Relaxed structures: V5Se4

Films of V5Se4 with (101) faces were cut to different thicknesses. Each has the bulk's composition, and bare surfaces. The in-plane lattice was held at the bulk's, and all atoms relaxed.

The (101) surface of V5Se4 (I4/m), 6.2 Å film, relaxed in r2SCAN:
18
Lattice="6.7606 -0.0054 0 -0.4071 6.7484 0 0 0 18.4166" pbc="T T F"
Se 4.877 2.766 6.697
V 5.602 5.172 7.002
V 0.91 6.616 7.038
Se 3.415 6.204 7.157
V 5.951 0.781 7.747
Se 1.303 2.206 7.705
V 3.531 1.496 8.652
Se 0.382 5.257 8.88
V 6.006 3.099 8.984
V 4.696 5.911 9.433
Se 3.56 3.758 9.536
V 0.817 0.771 9.765
Se 3.045 0.062 10.712
V 5.158 1.481 10.67
Se 0.526 2.811 11.26
V 3.031 2.4 11.379
V 5.1 3.839 11.414
Se 5.825 6.245 11.72

The (101) surface of V5Se4 (I4/m), 6.2 Å film, relaxed in PBEsol:
18
Lattice="6.7009 0 0 -0.3982 6.6891 0 0 0 18.4166" pbc="T T F"
Se 4.81 2.702 6.732
V 5.573 5.108 7.018
V 0.94 6.59 7.061
Se 3.395 6.109 7.212
Se 1.277 2.22 7.73
V 5.919 0.747 7.756
V 3.476 1.469 8.632
Se 0.399 5.23 8.886
V 5.953 3.11 8.955
Se 3.514 3.71 9.531
V 4.662 5.83 9.462
V 0.836 0.782 9.784
Se 3.035 0.031 10.687
V 5.094 1.504 10.661
Se 0.519 2.831 11.204
V 2.974 2.35 11.356
V 5.042 3.832 11.399
Se 5.804 6.238 11.684

The (101) surface of V5Se4 (I4/m), 9.2 Å film, relaxed in r2SCAN (doubtful: the cells may differ in a second way, such as a distortion that only some of them made, so their differences needn't come from the stated change):
27
Lattice="6.7606 -0.0054 0 -0.4071 6.7484 0 0 0 21.4947" pbc="T T F"
Se 4.946 2.816 6.469
V 5.739 5.157 6.825
V 0.998 6.538 6.918
Se 3.523 6.099 7.047
V 6.075 0.765 7.31
Se 1.485 2.134 7.536
V 3.886 1.51 8.391
Se 0.428 5.118 8.737
V 6.118 2.849 8.767
V 4.836 6.061 9.268
V 0.635 0.717 9.528
Se 3.912 3.577 9.834
Se 3.043 0.191 10.423
V 5.153 1.51 10.747
Se 0.502 2.834 11.072
Se 5.986 6.191 11.661
V 2.909 2.308 11.967
V 5.062 3.707 12.226
V 4.187 0.17 12.728
Se 2.709 4.656 12.758
V 6.419 1.51 13.103
Se 2.06 0.891 13.958
V 4.23 2.254 14.185
Se 6.375 3.669 14.448
V 2.139 3.236 14.577
V 4.159 4.611 14.67
Se 5.359 0.203 15.026

The (101) surface of V5Se4 (I4/m), 9.2 Å film, relaxed in PBEsol:
27
Lattice="6.7009 0 0 -0.3982 6.6891 0 0 0 21.4947" pbc="T T F"
Se 4.796 2.693 6.729
V 5.594 5.096 6.925
V 0.995 6.609 7.007
Se 3.431 6.033 7.3
V 5.946 0.727 7.728
Se 1.308 2.227 7.696
V 3.524 1.467 8.566
Se 0.367 5.24 8.775
V 5.949 3.14 8.891
V 4.689 5.807 9.551
V 0.797 0.794 9.749
Se 3.708 3.55 9.831
Se 3.005 0.051 10.509
V 5.108 1.501 10.747
Se 0.511 2.951 10.986
V 2.718 2.207 11.746
Se 6.111 6.141 11.664
V 5.13 3.884 11.944
V 3.869 6.55 12.603
Se 2.75 4.45 12.719
V -0.008 1.534 12.929
Se 2.208 0.774 13.798
V 4.27 2.274 13.767
Se 6.388 3.658 14.195
V 2.122 3.081 14.488
V 4.224 4.594 14.57
Se 5.421 0.308 14.766

The (101) surface of V5Se4 (I4/m), 12.3 Å film, relaxed in r2SCAN (doubtful: the cells may differ in a second way, such as a distortion that only some of them made, so their differences needn't come from the stated change):
36
Lattice="6.7606 -0.0054 0 -0.4071 6.7484 0 0 0 24.5729" pbc="T T F"
Se 4.965 2.694 6.521
V 5.779 5.051 6.799
V 1.108 6.506 6.849
Se 3.596 6.052 6.997
V 6.101 0.712 7.525
Se 1.481 2.108 7.462
V 3.727 1.375 8.411
V 6.191 3.007 8.732
Se 0.561 5.121 8.654
V 4.893 5.785 9.208
V 0.937 0.651 9.485
Se 3.912 3.521 9.651
V 5.301 1.386 10.435
Se 2.788 6.667 10.415
Se 0.698 2.745 10.931
Se 6.046 6.13 11.523
V 3.198 2.18 11.655
V 5.245 3.603 11.825
V 4.256 0.175 12.748
V 6.303 1.598 12.917
Se 3.048 4.395 13.05
Se 2.042 1.038 13.642
V 4.2 2.391 14.138
Se 6.306 3.858 14.157
Se 5.59 0.256 14.922
V 1.803 3.131 15.088
V 4.201 4.741 15.365
V 3.31 0.77 15.841
Se 1.772 5.41 15.919
V 5.774 2.402 16.162
V 3.4 3.065 17.048
Se 1.26 1.675 17.111
Se 5.498 4.474 17.576
V 1.226 4.025 17.723
V 3.315 5.475 17.774
Se 4.536 1.083 18.052

The (101) surface of V5Se4 (I4/m), 12.3 Å film, relaxed in PBEsol:
36
Lattice="6.7009 0 0 -0.3982 6.6891 0 0 0 24.5729" pbc="T T F"
Se 4.793 2.705 6.74
V 5.602 5.098 6.945
V 1.004 6.604 6.994
Se 3.438 6.065 7.257
V 5.958 0.749 7.72
Se 1.329 2.221 7.682
V 3.53 1.46 8.615
Se 0.423 5.219 8.77
V 5.975 3.126 8.903
V 4.718 5.796 9.45
V 0.861 0.78 9.711
Se 3.704 3.597 9.779
Se 2.648 6.652 10.556
V 5.108 1.5 10.719
Se 0.581 2.911 10.975
V 2.819 2.205 11.61
Se 6.025 6.161 11.593
V 5.183 3.849 11.813
V 3.839 6.592 12.76
V 6.602 1.547 12.963
Se 2.997 4.28 12.979
Se 2.139 0.84 13.598
V 4.312 2.252 13.853
Se 6.374 3.789 14.017
Se 5.716 0.154 14.794
V 1.859 2.972 14.862
V 4.304 4.645 15.123
V 3.446 0.626 15.67
Se 1.898 5.221 15.803
V 5.89 2.291 15.958
Se 1.391 1.531 16.891
V 3.463 3.003 16.853
Se 5.584 4.376 17.316
V 1.317 3.837 17.579
V 3.42 5.343 17.628
Se 4.627 1.047 17.832
